Relaxed structures from a DFT study of N on O's site in HfO2 (P21/c)

They can include metastable forms and reference structures, such as a clean host or a free molecule. Learned potentials proposed many of the starting structures, and made any amorphous part.

A periodic cell (Hf24NO47, charge +4, atomic moments summing to 0.8 μB), relaxed in r2SCAN:
72
Lattice="5.9776 -5.1817 -5.2301 5.9776 5.1817 -5.2301 3.3847 0 10.4407" pbc="T T T"
O 8.545 0.931 -7.081
Hf 10.172 -0.229 -6.745
Hf 7.274 -2.811 -6.33
Hf 7.312 2.359 -6.323
O 8.971 -1.72 -6.012
O 10.892 1.291 -5.289
O 6.211 3.895 -5.165
O 6.202 -1.28 -5.127
O 11.258 -1.302 -5.132
O 8.021 -3.535 -4.372
O 8.042 1.715 -4.44
Hf 9.671 -2.383 -4.15
Hf 9.734 2.777 -4.134
Hf 6.842 0.231 -3.738
Hf 11.86 0.059 -3.637
O 8.526 -0.886 -3.398
O 5.513 -3.875 -2.693
O 5.254 1.329 -2.742
O 10.366 1.286 -2.71
O 5.724 -1.302 -2.533
O 10.833 -1.345 -2.495
O 5.798 3.85 -2.524
O 12.811 0.999 -2.048
O 2.466 0.886 -1.856
O 7.602 0.965 -1.849
Hf 4.129 -0.208 -1.563
Hf 14.437 -0.221 -1.603
Hf 9.254 -0.203 -1.526
Hf 6.278 -2.637 -1.125
Hf 6.269 2.337 -1.146
N 7.615 -4.735 -0.798
O 8.106 -1.845 -0.837
O 3.011 -1.675 -0.724
O 7.815 4.308 -0.662
O 4.857 1.234 -0.156
O 9.965 1.26 -0.126
O 5.37 -1.275 0.082
O 10.447 -1.261 0.097
O 7.432 -4.054 0.398
O 7.251 1.756 0.622
O 12.361 1.618 0.695
Hf 9.022 -2.378 1.038
Hf 8.945 2.754 1.177
Hf 0.83 0.104 1.389
Hf 6.12 0.246 1.424
Hf 11.153 0.201 1.504
O 7.725 -0.977 1.736
O 12.831 -0.909 1.853
O 7.605 4.109 1.921
O 2.57 -0.861 1.986
O 9.541 -3.868 2.405
O 4.487 1.308 2.429
O 9.578 1.315 2.481
O 5.028 -1.383 2.652
O 10.039 -1.351 2.698
O 10.032 3.846 2.692
O 6.815 0.921 3.283
Hf 3.697 -0.194 3.581
Hf 8.472 -0.249 3.68
Hf 5.599 -2.871 4.11
Hf 5.653 2.395 4.101
O 7.243 -1.671 4.438
O 7.235 3.574 4.488
O 4.107 1.258 5.032
O 9.102 -3.947 5.06
O 9.121 1.244 5.068
O 4.379 -1.318 5.253
O 6.358 1.669 5.964
Hf 8.032 -2.383 6.259
Hf 8.005 2.796 6.285
Hf 5.149 0.198 6.705
O 6.788 -0.956 7.038

A periodic cell (Hf24NO47, charge +5), relaxed in HSE06:
72
Lattice="5.9776 -5.1817 -5.2301 5.9776 5.1817 -5.2301 3.3847 0 10.4407" pbc="T T T"
O 8.437 0.826 -7.036
Hf 10.092 -0.295 -6.754
Hf 7.286 2.351 -6.325
O 8.989 -1.852 -5.924
O 10.648 1.257 -5.258
O 11.392 -1.211 -5.182
O 6.134 3.859 -5.157
O 6.287 -1.3 -5.108
O 7.902 1.839 -4.299
Hf 9.989 -2.257 -4.148
Hf 9.609 2.852 -4.068
Hf 6.884 0.161 -3.701
Hf 12.044 0.246 -3.724
O 8.746 -0.712 -3.536
O 7.929 -3.256 -3.422
O 5.308 1.287 -2.706
O 10.454 1.388 -2.702
O 5.42 -3.973 -2.578
O 5.739 -1.367 -2.49
O 11.005 -1.277 -2.549
O 5.758 3.789 -2.533
N 8.223 -3.39 -2.209
O 12.825 0.985 -1.939
O 7.584 0.682 -1.707
O 2.428 0.864 -1.719
Hf 14.428 -0.237 -1.561
Hf 9.45 -0.052 -1.648
O 8.239 -2.338 -1.542
Hf 4.15 -0.149 -1.526
Hf 6.476 2.321 -1.11
Hf 5.978 -2.745 -0.956
O 8.161 3.506 -0.865
O 3.03 -1.744 -0.764
O 4.86 1.294 -0.087
O 10.056 1.287 -0.133
O 10.213 -1.286 -0.013
O 5.259 -1.232 0.144
O 7.197 -3.507 0.479
O 12.406 1.627 0.761
O 7.178 1.752 0.788
Hf 8.909 -2.48 1.109
Hf 8.905 2.795 1.073
Hf 0.709 -0.043 1.482
Hf 6.034 0.237 1.517
Hf 11.108 0.206 1.478
O 7.682 -0.958 1.682
O 12.777 -0.962 1.846
O 7.754 4.336 1.781
O 2.549 -0.679 1.88
O 9.528 -3.844 2.49
O 9.549 1.311 2.453
O 4.457 1.393 2.52
O 10.007 -1.343 2.645
O 4.909 -1.309 2.736
O 10.017 3.828 2.725
O 6.75 0.862 3.385
Hf 8.462 -0.187 3.658
Hf 3.502 -0.272 3.761
Hf 10.613 -2.722 4.011
Hf 5.577 2.38 4.14
Hf 5.654 -2.783 4.155
O 7.222 3.506 4.441
O 7.357 -1.706 4.451
O 3.977 1.218 5.122
O 9.097 1.207 5.087
O 9.329 -3.934 5.177
O 4.531 -1.279 5.34
O 6.254 1.7 6.024
Hf 8.057 -2.367 6.306
Hf 7.978 2.699 6.296
Hf 5.135 0.161 6.774
O 6.843 -0.889 7.052

A periodic cell (Hf24NO47, charge +4, net moment 1 μB), relaxed in HSE06:
72
Lattice="5.9776 -5.1817 -5.2301 5.9776 5.1817 -5.2301 3.3847 0 10.4407" pbc="T T T"
O 8.435 0.822 -7.026
Hf 10.099 -0.287 -6.738
Hf 7.297 2.363 -6.332
O 8.983 -1.859 -5.927
O 10.699 1.261 -5.291
O 11.368 -1.227 -5.169
O 6.284 -1.284 -5.132
O 6.163 3.895 -5.147
O 7.934 1.843 -4.33
Hf 9.928 -2.296 -4.108
Hf 9.658 2.846 -4.106
Hf 6.89 0.184 -3.717
Hf 12.026 0.234 -3.734
O 8.735 -0.695 -3.553
O 7.975 -3.254 -3.381
O 5.312 1.321 -2.719
O 10.444 1.366 -2.717
O 5.362 -3.94 -2.625
O 5.751 -1.345 -2.517
O 10.985 -1.304 -2.547
O 5.78 3.833 -2.524
N 8.069 -3.394 -2.066
O 12.807 0.947 -1.916
O 7.588 0.725 -1.732
O 2.441 0.868 -1.739
Hf 14.441 -0.233 -1.572
Hf 9.424 -0.1 -1.647
Hf 4.172 -0.157 -1.539
O 8.275 -2.221 -1.39
Hf 6.469 2.348 -1.108
Hf 6.09 -2.754 -1.021
O 8.154 3.541 -0.864
O 3.038 -1.727 -0.781
O 10.041 1.283 -0.15
O 4.859 1.285 -0.098
O 10.288 -1.266 0.007
O 5.311 -1.24 0.107
O 7.194 -3.519 0.551
O 12.395 1.643 0.759
O 7.195 1.754 0.769
Hf 8.905 -2.469 1.051
Hf 8.916 2.807 1.054
Hf 0.741 0.02 1.496
Hf 6.048 0.24 1.495
Hf 11.113 0.207 1.468
O 7.715 -0.935 1.662
O 12.788 -0.954 1.848
O 7.748 4.322 1.785
O 2.568 -0.691 1.86
O 9.562 1.323 2.441
O 9.528 -3.836 2.458
O 4.511 1.36 2.502
O 10.017 -1.342 2.633
O 4.922 -1.325 2.714
O 10.032 3.837 2.709
O 6.782 0.862 3.375
Hf 8.476 -0.191 3.644
Hf 3.508 -0.25 3.724
Hf 10.622 -2.718 3.989
Hf 5.645 -2.8 4.138
Hf 5.596 2.371 4.122
O 7.36 -1.718 4.421
O 7.25 3.499 4.426
O 4.012 1.218 5.107
O 9.111 1.224 5.076
O 9.338 -3.919 5.154
O 4.538 -1.272 5.318
O 6.285 1.703 6.013
Hf 8.062 -2.362 6.293
Hf 7.995 2.733 6.285
Hf 5.147 0.176 6.756
O 6.853 -0.883 7.032

A periodic cell (Hf24NO47, charge +3, net moment 2 μB), relaxed in HSE06:
72
Lattice="5.9776 -5.1817 -5.2301 5.9776 5.1817 -5.2301 3.3847 0 10.4407" pbc="T T T"
O 8.476 0.849 -7.049
Hf 10.145 -0.235 -6.736
Hf 7.298 2.349 -6.347
O 8.98 -1.809 -5.924
O 10.785 1.299 -5.319
O 11.361 -1.211 -5.154
O 6.154 3.844 -5.163
O 6.271 -1.307 -5.128
O 8 1.755 -4.426
Hf 9.947 -2.279 -4.118
Hf 9.703 2.795 -4.138
Hf 6.883 0.201 -3.721
Hf 12.019 0.257 -3.733
O 7.994 -3.369 -3.564
O 8.649 -0.837 -3.446
O 5.296 1.315 -2.727
O 10.454 1.353 -2.735
O 5.415 -3.923 -2.647
O 5.757 -1.316 -2.528
O 10.953 -1.299 -2.529
O 5.78 3.824 -2.519
N 7.988 -3.66 -2.351
O 7.648 0.913 -1.861
O 12.824 0.969 -1.925
O 2.454 0.887 -1.752
Hf 9.344 -0.183 -1.554
Hf 14.438 -0.232 -1.586
Hf 4.167 -0.175 -1.536
Hf 6.465 2.35 -1.115
Hf 6.291 -2.666 -1.028
O 3.017 -1.708 -0.786
O 8.079 -1.634 -0.812
O 8.124 3.585 -0.824
O 4.863 1.292 -0.11
O 10.027 1.273 -0.138
O 10.442 -1.27 0.065
O 5.319 -1.242 0.106
O 7.272 -3.618 0.537
O 12.396 1.631 0.745
O 7.217 1.698 0.738
Hf 8.884 -2.383 0.999
Hf 8.908 2.804 1.063
Hf 0.722 -0.042 1.463
Hf 6.043 0.23 1.504
Hf 11.131 0.205 1.476
O 7.67 -0.964 1.817
O 2.554 -0.781 1.835
O 7.708 4.266 1.823
O 12.82 -0.94 1.856
O 9.539 -3.837 2.438
O 9.566 1.322 2.454
O 4.501 1.356 2.474
O 10.021 -1.32 2.649
O 4.915 -1.329 2.716
O 10.03 3.844 2.699
O 6.779 0.89 3.373
Hf 3.493 -0.266 3.709
Hf 8.455 -0.212 3.669
Hf 10.62 -2.721 3.977
Hf 5.623 -2.821 4.129
Hf 5.584 2.384 4.114
O 7.25 3.502 4.438
O 7.321 -1.705 4.464
O 9.325 -3.948 5.127
O 4.003 1.237 5.055
O 9.111 1.217 5.088
O 4.516 -1.274 5.316
O 6.284 1.682 6.003
Hf 8.056 -2.369 6.308
Hf 7.97 2.72 6.286
Hf 5.123 0.185 6.746
O 6.832 -0.9 7.047

A periodic cell (Hf24NO47, charge +2, net moment 1 μB), relaxed in HSE06:
72
Lattice="5.9776 -5.1817 -5.2301 5.9776 5.1817 -5.2301 3.3847 0 10.4407" pbc="T T T"
O 8.456 0.834 -7.037
Hf 10.133 -0.247 -6.723
Hf 7.302 2.359 -6.343
O 8.964 -1.82 -5.917
O 10.804 1.274 -5.354
O 6.263 -1.287 -5.136
O 11.327 -1.239 -5.129
O 6.174 3.876 -5.147
O 8.019 1.751 -4.439
Hf 9.73 2.808 -4.159
Hf 9.869 -2.33 -4.074
Hf 6.885 0.217 -3.722
Hf 12.005 0.244 -3.741
O 7.992 -3.402 -3.474
O 8.644 -0.807 -3.455
O 10.45 1.355 -2.75
O 5.323 -3.897 -2.699
O 5.3 1.34 -2.728
O 5.762 -1.307 -2.531
O 10.927 -1.317 -2.521
O 5.784 3.861 -2.501
N 7.95 -3.857 -2.162
O 12.799 0.941 -1.902
O 2.456 0.884 -1.752
O 7.634 0.913 -1.849
Hf 9.336 -0.183 -1.555
Hf 14.441 -0.227 -1.584
Hf 4.184 -0.179 -1.534
Hf 6.337 -2.736 -1.11
Hf 6.456 2.372 -1.1
O 3.033 -1.719 -0.816
O 8.108 -1.666 -0.845
O 8.122 3.584 -0.823
O 10.018 1.278 -0.151
O 4.857 1.282 -0.112
O 10.451 -1.257 0.069
O 5.336 -1.244 0.09
O 7.242 -3.58 0.594
O 7.22 1.708 0.739
O 12.375 1.654 0.75
Hf 8.88 -2.384 0.988
Hf 8.912 2.82 1.049
Hf 0.748 0.034 1.494
Hf 6.047 0.223 1.486
Hf 11.132 0.213 1.475
O 7.698 -0.935 1.795
O 2.566 -0.828 1.8
O 7.708 4.274 1.819
O 12.811 -0.941 1.856
O 9.535 -3.836 2.433
O 9.569 1.332 2.445
O 4.541 1.344 2.478
O 10.026 -1.323 2.648
O 4.928 -1.325 2.701
O 10.031 3.851 2.701
O 6.796 0.889 3.377
Hf 3.456 -0.229 3.668
Hf 8.465 -0.204 3.664
Hf 10.618 -2.723 3.975
Hf 5.614 -2.812 4.12
Hf 5.597 2.376 4.118
O 7.326 -1.713 4.435
O 7.264 3.503 4.433
O 9.319 -3.936 5.113
O 4.03 1.242 5.07
O 9.116 1.235 5.084
O 4.524 -1.27 5.321
O 6.309 1.689 6.007
Hf 8.052 -2.361 6.302
Hf 7.991 2.749 6.289
Hf 5.132 0.195 6.737
O 6.845 -0.884 7.032

A periodic cell (Hf24NO47, charge +1), relaxed in HSE06:
72
Lattice="5.9776 -5.1817 -5.2301 5.9776 5.1817 -5.2301 3.3847 0 10.4407" pbc="T T T"
O 8.452 0.83 -7.04
Hf 10.14 -0.243 -6.718
Hf 7.3 2.366 -6.335
O 8.959 -1.813 -5.914
O 10.853 1.262 -5.378
O 6.258 -1.282 -5.136
O 11.315 -1.247 -5.109
O 6.186 3.868 -5.135
O 8.05 1.717 -4.47
Hf 9.765 2.802 -4.181
Hf 9.823 -2.341 -4.051
Hf 6.886 0.229 -3.722
Hf 12.009 0.239 -3.742
O 8.002 -3.432 -3.574
O 8.632 -0.803 -3.435
O 10.462 1.355 -2.762
O 5.254 -3.88 -2.731
O 5.3 1.343 -2.728
O 5.778 -1.307 -2.534
O 10.911 -1.321 -2.508
O 5.775 3.867 -2.481
N 7.862 -3.973 -2.179
O 7.643 0.95 -1.866
O 12.799 0.945 -1.895
O 2.466 0.881 -1.753
Hf 14.448 -0.226 -1.562
Hf 4.199 -0.195 -1.528
Hf 9.333 -0.172 -1.546
Hf 6.415 -2.769 -1.16
Hf 6.441 2.377 -1.089
O 3.044 -1.734 -0.842
O 8.097 -1.59 -0.791
O 8.106 3.585 -0.801
O 10.012 1.287 -0.154
O 4.854 1.279 -0.109
O 10.463 -1.251 0.081
O 5.344 -1.241 0.087
O 7.262 -3.584 0.594
O 7.223 1.694 0.742
O 12.357 1.668 0.747
Hf 8.888 -2.371 0.993
Hf 8.91 2.825 1.052
Hf 0.793 0.094 1.529
Hf 6.039 0.21 1.49
Hf 11.134 0.22 1.48
O 2.592 -0.903 1.764
O 7.694 -0.943 1.823
O 7.705 4.27 1.832
O 12.802 -0.942 1.858
O 9.543 -3.836 2.436
O 9.568 1.336 2.45
O 4.542 1.342 2.477
O 4.931 -1.316 2.703
O 10.028 -1.328 2.661
O 10.03 3.857 2.704
O 6.805 0.902 3.378
Hf 3.393 -0.21 3.626
Hf 8.465 -0.207 3.672
Hf 10.62 -2.738 3.992
Hf 5.602 -2.792 4.11
Hf 5.592 2.369 4.122
O 7.315 -1.704 4.436
O 7.26 3.512 4.442
O 9.296 -3.933 5.101
O 9.115 1.237 5.09
O 4.035 1.251 5.07
O 4.51 -1.267 5.327
O 6.323 1.69 6.008
Hf 8.05 -2.361 6.305
Hf 8.008 2.772 6.295
Hf 5.133 0.201 6.728
O 6.851 -0.878 7.03

A periodic cell (Hf24NO47, net moment 1 μB), relaxed in HSE06:
72
Lattice="5.9776 -5.1817 -5.2301 5.9776 5.1817 -5.2301 3.3847 0 10.4407" pbc="T T T"
O 8.472 0.851 -7.042
Hf 10.195 -0.218 -6.766
Hf 7.302 -2.804 -6.314
Hf 7.308 2.365 -6.321
O 9.027 -1.732 -6.037
O 10.847 1.248 -5.354
O 6.227 -1.265 -5.113
O 11.34 -1.255 -5.125
O 6.221 3.902 -5.13
O 8.05 -3.46 -4.402
O 8.046 1.713 -4.433
Hf 9.768 2.792 -4.152
Hf 9.775 -2.374 -4.149
Hf 6.874 0.212 -3.707
Hf 11.991 0.21 -3.709
O 8.595 -0.87 -3.43
O 5.282 -3.851 -2.734
O 5.309 1.341 -2.731
O 10.416 1.318 -2.737
O 5.783 -1.326 -2.506
O 10.904 -1.347 -2.512
O 5.804 3.859 -2.502
N 7.644 -4.308 -1.792
O 12.728 0.844 -1.813
O 2.493 0.863 -1.801
O 7.617 0.867 -1.813
Hf 4.212 -0.208 -1.53
Hf 9.333 -0.223 -1.538
Hf 14.454 -0.224 -1.545
Hf 6.398 -2.765 -1.077
Hf 6.445 2.376 -1.096
O 3.057 -1.74 -0.825
O 8.156 -1.741 -0.83
O 8.163 3.475 -0.821
O 9.985 1.248 -0.13
O 4.876 1.265 -0.123
O 10.466 -1.266 0.098
O 5.336 -1.232 0.112
O 7.147 -3.429 0.83
O 7.184 1.729 0.794
O 12.296 1.712 0.792
Hf 8.893 -2.39 1.069
Hf 8.909 2.801 1.073
Hf 0.908 0.202 1.502
Hf 6.019 0.216 1.514
Hf 11.12 0.204 1.509
O 2.635 -0.892 1.788
O 7.745 -0.856 1.78
O 12.842 -0.88 1.788
O 7.736 4.312 1.791
O 9.551 -3.853 2.483
O 4.439 1.322 2.493
O 9.554 1.331 2.482
O 4.97 -1.367 2.702
O 10.038 -1.346 2.713
O 10.043 3.84 2.709
O 6.75 0.858 3.41
Hf 3.427 -0.26 3.695
Hf 8.471 -0.222 3.684
Hf 5.59 -2.828 4.127
Hf 5.58 2.368 4.134
O 7.308 -1.739 4.401
O 7.299 3.449 4.404
O 9.126 -3.933 5.093
O 4.03 1.238 5.112
O 9.121 1.243 5.094
O 4.514 -1.28 5.339
O 6.327 1.718 6.023
Hf 8.036 -2.382 6.3
Hf 8.042 2.801 6.295
Hf 5.147 0.212 6.742
O 6.867 -0.868 7.017

A periodic cell (Hf24NO47, charge -1), relaxed in HSE06:
72
Lattice="5.9776 -5.1817 -5.2301 5.9776 5.1817 -5.2301 3.3847 0 10.4407" pbc="T T T"
O 8.466 0.857 -7.035
Hf 10.21 -0.206 -6.765
Hf 7.311 -2.812 -6.327
Hf 7.303 2.379 -6.313
O 9.029 -1.714 -6.046
O 10.841 1.251 -5.341
O 6.224 -1.259 -5.123
O 11.34 -1.258 -5.119
O 6.211 3.911 -5.12
O 8.066 -3.464 -4.468
O 8.047 1.714 -4.429
Hf 9.769 -2.377 -4.154
Hf 9.783 2.801 -4.151
Hf 6.873 0.206 -3.711
Hf 11.993 0.219 -3.714
O 8.591 -0.881 -3.424
O 5.224 -3.849 -2.754
O 5.307 1.32 -2.742
O 10.414 1.327 -2.736
O 5.789 -1.339 -2.517
O 10.901 -1.335 -2.508
O 5.768 3.822 -2.506
N 7.596 -4.317 -1.802
O 2.506 0.867 -1.82
O 7.61 0.862 -1.821
O 12.718 0.858 -1.807
Hf 4.226 -0.222 -1.533
Hf 9.334 -0.22 -1.531
Hf 14.452 -0.213 -1.528
Hf 6.456 -2.841 -1.11
Hf 6.442 2.371 -1.098
O 3.051 -1.735 -0.824
O 8.157 -1.693 -0.788
O 8.177 3.415 -0.818
O 9.98 1.249 -0.125
O 4.871 1.267 -0.133
O 10.479 -1.257 0.103
O 5.326 -1.223 0.114
O 7.174 1.723 0.803
O 12.28 1.728 0.789
O 7.151 -3.414 0.853
Hf 8.895 -2.373 1.076
Hf 8.901 2.804 1.076
Hf 6.002 0.207 1.518
Hf 11.125 0.214 1.51
Hf 0.929 0.242 1.58
O 2.627 -0.894 1.78
O 7.74 -0.851 1.8
O 12.835 -0.874 1.782
O 7.736 4.322 1.791
O 9.554 -3.852 2.483
O 4.46 1.338 2.481
O 9.552 1.336 2.485
O 4.949 -1.348 2.704
O 10.036 -1.337 2.709
O 10.036 3.849 2.72
O 6.753 0.866 3.417
Hf 3.305 -0.194 3.682
Hf 8.47 -0.216 3.689
Hf 5.564 -2.799 4.123
Hf 5.576 2.37 4.129
O 7.295 -1.726 4.398
O 7.295 3.458 4.403
O 9.12 -3.912 5.088
O 9.12 1.249 5.097
O 4.022 1.263 5.112
O 4.495 -1.269 5.349
O 6.324 1.716 6.018
Hf 8.035 -2.384 6.295
Hf 8.043 2.808 6.298
Hf 5.144 0.21 6.733
O 6.864 -0.872 7.013

A periodic cell (Hf24NO47, charge +3), relaxed in HSE06:
72
Lattice="5.9776 -5.1817 -5.2301 5.9776 5.1817 -5.2301 3.3847 0 10.4407" pbc="T T T"
O 8.43 0.821 -7.019
Hf 10.103 -0.279 -6.719
Hf 7.299 2.371 -6.328
O 8.969 -1.85 -5.922
O 10.734 1.257 -5.316
O 6.275 -1.268 -5.143
O 11.34 -1.247 -5.15
O 6.174 3.913 -5.14
O 7.965 1.824 -4.353
Hf 9.862 -2.339 -4.073
Hf 9.697 2.842 -4.127
Hf 6.888 0.198 -3.715
Hf 12.005 0.223 -3.738
O 8.706 -0.718 -3.52
O 7.968 -3.31 -3.398
O 5.316 -3.919 -2.663
O 5.316 1.342 -2.719
O 10.426 1.349 -2.72
O 5.75 -1.329 -2.532
O 10.959 -1.322 -2.543
O 5.789 3.867 -2.511
N 8.048 -3.54 -1.984
O 12.777 0.921 -1.888
O 7.586 0.746 -1.733
O 2.446 0.872 -1.744
Hf 14.439 -0.223 -1.575
Hf 9.404 -0.128 -1.627
Hf 4.187 -0.162 -1.534
O 8.272 -2.241 -1.28
Hf 6.181 -2.777 -1.096
Hf 6.462 2.37 -1.095
O 8.145 3.561 -0.855
O 3.041 -1.72 -0.792
O 10.026 1.288 -0.153
O 4.853 1.282 -0.1
O 10.325 -1.253 0.02
O 5.34 -1.241 0.086
O 7.177 -3.521 0.617
O 12.371 1.669 0.764
O 7.197 1.757 0.769
Hf 8.894 -2.472 1.016
Hf 8.916 2.821 1.048
Hf 0.757 0.072 1.499
Hf 6.055 0.226 1.478
Hf 11.111 0.213 1.466
O 7.739 -0.915 1.659
O 12.794 -0.939 1.846
O 2.566 -0.731 1.842
O 7.739 4.319 1.791
O 9.522 -3.835 2.446
O 9.564 1.331 2.442
O 4.549 1.347 2.492
O 10.026 -1.342 2.633
O 4.923 -1.324 2.698
O 10.033 3.844 2.707
O 6.793 0.86 3.377
Hf 8.482 -0.189 3.642
Hf 3.481 -0.206 3.691
Hf 10.618 -2.719 3.988
Hf 5.624 -2.793 4.126
Hf 5.606 2.369 4.118
O 7.354 -1.724 4.402
O 7.267 3.493 4.421
O 9.316 -3.91 5.131
O 4.047 1.222 5.113
O 9.117 1.237 5.077
O 4.533 -1.262 5.313
O 6.306 1.709 6.017
Hf 8.058 -2.355 6.285
Hf 8.006 2.756 6.292
Hf 5.151 0.184 6.747
O 6.858 -0.872 7.023

A periodic cell (Hf24NO47, charge +5), relaxed in DD-RSH-CAM:
72
Lattice="5.9776 -5.1817 -5.2301 5.9776 5.1817 -5.2301 3.3847 0 10.4407" pbc="T T T"
O 8.451 0.844 -7.054
Hf 10.091 -0.292 -6.755
Hf 7.29 2.353 -6.327
O 8.98 -1.841 -5.91
O 10.655 1.267 -5.26
O 11.381 -1.205 -5.18
O 6.12 3.854 -5.154
O 6.276 -1.301 -5.104
O 7.916 1.823 -4.324
Hf 9.988 -2.253 -4.143
Hf 9.61 2.85 -4.072
Hf 6.889 0.166 -3.703
Hf 12.047 0.246 -3.723
O 8.737 -0.726 -3.515
O 7.941 -3.274 -3.406
O 5.315 1.284 -2.712
O 10.462 1.385 -2.702
O 5.436 -3.979 -2.568
O 5.723 -1.365 -2.488
O 10.997 -1.272 -2.549
O 5.745 3.787 -2.533
N 8.237 -3.404 -2.213
O 12.83 0.994 -1.948
Hf 9.458 -0.043 -1.652
O 7.598 0.709 -1.731
O 2.441 0.886 -1.744
O 8.228 -2.369 -1.551
Hf 14.42 -0.24 -1.561
Hf 4.148 -0.144 -1.531
Hf 6.478 2.324 -1.109
Hf 5.979 -2.738 -0.957
O 8.157 3.51 -0.845
O 3.015 -1.719 -0.746
O 4.869 1.298 -0.09
O 10.073 1.287 -0.132
O 10.197 -1.292 -0.016
O 5.254 -1.23 0.143
O 7.193 -3.502 0.485
O 12.418 1.619 0.747
O 7.187 1.738 0.772
Hf 8.906 -2.483 1.118
Hf 8.901 2.793 1.073
Hf 0.704 -0.053 1.484
Hf 6.038 0.238 1.517
Hf 11.116 0.208 1.479
O 7.679 -0.962 1.694
O 7.746 4.325 1.795
O 12.768 -0.976 1.861
O 2.534 -0.7 1.902
O 9.561 1.311 2.448
O 9.536 -3.846 2.489
O 4.469 1.395 2.517
O 9.998 -1.338 2.649
O 4.901 -1.31 2.737
O 10.006 3.832 2.729
O 6.758 0.875 3.37
Hf 8.459 -0.182 3.657
Hf 3.502 -0.281 3.766
Hf 10.613 -2.715 4.005
Hf 5.577 2.379 4.137
Hf 5.661 -2.783 4.156
O 7.349 -1.69 4.464
O 7.211 3.515 4.453
O 3.981 1.218 5.119
O 9.106 1.211 5.079
O 9.348 -3.935 5.179
O 4.522 -1.281 5.341
O 6.262 1.682 6.003
Hf 8.052 -2.36 6.303
Hf 7.969 2.695 6.292
Hf 5.134 0.16 6.772
O 6.832 -0.899 7.064

A periodic cell (Hf24NO47, charge +4, net moment 1 μB), relaxed in DD-RSH-CAM:
72
Lattice="5.9776 -5.1817 -5.2301 5.9776 5.1817 -5.2301 3.3847 0 10.4407" pbc="T T T"
O 8.447 0.839 -7.042
Hf 10.1 -0.282 -6.737
Hf 7.301 2.366 -6.333
O 8.976 -1.848 -5.913
O 10.71 1.271 -5.291
O 11.353 -1.227 -5.166
O 6.273 -1.282 -5.128
O 6.147 3.892 -5.143
O 7.944 1.83 -4.351
Hf 9.922 -2.296 -4.103
Hf 9.658 2.838 -4.106
Hf 6.895 0.188 -3.718
Hf 12.03 0.231 -3.735
O 8.733 -0.699 -3.538
O 7.986 -3.262 -3.363
O 5.32 1.318 -2.722
O 10.454 1.358 -2.715
O 5.377 -3.942 -2.621
O 5.735 -1.341 -2.516
O 10.974 -1.302 -2.548
O 5.77 3.836 -2.525
N 8.089 -3.402 -2.072
O 12.814 0.96 -1.931
O 7.599 0.744 -1.752
O 2.45 0.886 -1.762
Hf 14.433 -0.233 -1.572
Hf 9.428 -0.094 -1.647
Hf 4.17 -0.151 -1.541
O 8.255 -2.245 -1.409
Hf 6.471 2.352 -1.108
Hf 6.091 -2.749 -1.024
O 3.027 -1.706 -0.763
O 8.153 3.542 -0.846
O 10.058 1.284 -0.15
O 4.869 1.288 -0.099
O 10.27 -1.272 0.008
O 5.305 -1.246 0.104
O 7.195 -3.52 0.548
O 12.405 1.634 0.743
O 7.201 1.739 0.754
Hf 8.905 -2.477 1.061
Hf 8.911 2.804 1.056
Hf 0.738 0.015 1.495
Hf 6.052 0.236 1.492
Hf 11.118 0.207 1.468
O 7.711 -0.946 1.676
O 7.739 4.308 1.801
O 12.777 -0.967 1.865
O 2.557 -0.71 1.878
O 9.573 1.321 2.437
O 9.539 -3.839 2.457
O 4.526 1.358 2.499
O 10.008 -1.336 2.639
O 4.911 -1.325 2.715
O 10.02 3.842 2.714
O 6.79 0.875 3.357
Hf 8.476 -0.184 3.646
Hf 3.506 -0.255 3.729
Hf 10.624 -2.711 3.985
Hf 5.651 -2.799 4.137
Hf 5.596 2.372 4.118
O 7.35 -1.7 4.435
O 7.239 3.51 4.442
O 4.02 1.221 5.102
O 9.121 1.231 5.071
O 9.355 -3.916 5.154
O 4.526 -1.274 5.319
O 6.293 1.686 5.993
Hf 8.059 -2.357 6.29
Hf 7.988 2.73 6.288
Hf 5.147 0.173 6.752
O 6.842 -0.893 7.047

A periodic cell (Hf24NO47, charge +3, net moment 2 μB), relaxed in DD-RSH-CAM:
72
Lattice="5.9776 -5.1817 -5.2301 5.9776 5.1817 -5.2301 3.3847 0 10.4407" pbc="T T T"
O 8.49 0.867 -7.067
Hf 10.145 -0.23 -6.739
Hf 7.302 2.35 -6.349
O 8.972 -1.798 -5.912
O 10.791 1.308 -5.322
O 11.348 -1.205 -5.152
O 6.143 3.84 -5.157
O 6.257 -1.31 -5.124
O 8.012 1.737 -4.446
Hf 9.943 -2.276 -4.116
Hf 9.701 2.791 -4.138
Hf 6.885 0.201 -3.722
Hf 12.021 0.256 -3.733
O 8.004 -3.388 -3.573
O 8.639 -0.846 -3.429
O 5.303 1.313 -2.733
O 10.463 1.349 -2.736
O 5.429 -3.929 -2.646
O 5.745 -1.316 -2.525
O 10.939 -1.3 -2.529
O 5.77 3.823 -2.517
N 8.004 -3.65 -2.364
O 7.653 0.925 -1.876
O 12.828 0.975 -1.936
O 2.467 0.905 -1.774
Hf 9.339 -0.18 -1.553
Hf 14.432 -0.233 -1.586
Hf 4.165 -0.17 -1.539
Hf 6.47 2.353 -1.115
Hf 6.292 -2.655 -1.025
O 3.003 -1.686 -0.766
O 8.072 -1.621 -0.794
O 8.125 3.582 -0.807
O 4.874 1.296 -0.114
O 10.04 1.271 -0.139
O 10.433 -1.276 0.068
O 5.312 -1.243 0.107
O 7.267 -3.612 0.537
O 12.404 1.619 0.73
O 7.224 1.688 0.726
Hf 8.878 -2.382 1
Hf 8.905 2.8 1.064
Hf 0.721 -0.05 1.463
Hf 6.049 0.231 1.503
Hf 11.136 0.202 1.476
O 7.667 -0.968 1.83
O 7.703 4.259 1.833
O 12.811 -0.954 1.869
O 2.541 -0.803 1.863
O 9.55 -3.837 2.434
O 9.579 1.323 2.451
O 4.514 1.354 2.468
O 4.909 -1.33 2.72
O 10.012 -1.315 2.656
O 10.019 3.848 2.703
O 6.787 0.903 3.357
Hf 3.497 -0.276 3.715
Hf 8.45 -0.208 3.668
Hf 10.621 -2.716 3.973
Hf 5.629 -2.823 4.129
Hf 5.585 2.385 4.111
O 7.242 3.509 4.448
O 7.312 -1.693 4.477
O 4.01 1.236 5.049
O 9.34 -3.952 5.123
O 9.121 1.219 5.082
O 4.507 -1.277 5.318
O 6.293 1.666 5.984
Hf 8.05 -2.368 6.307
Hf 7.965 2.715 6.284
Hf 5.124 0.185 6.744
O 6.823 -0.911 7.061
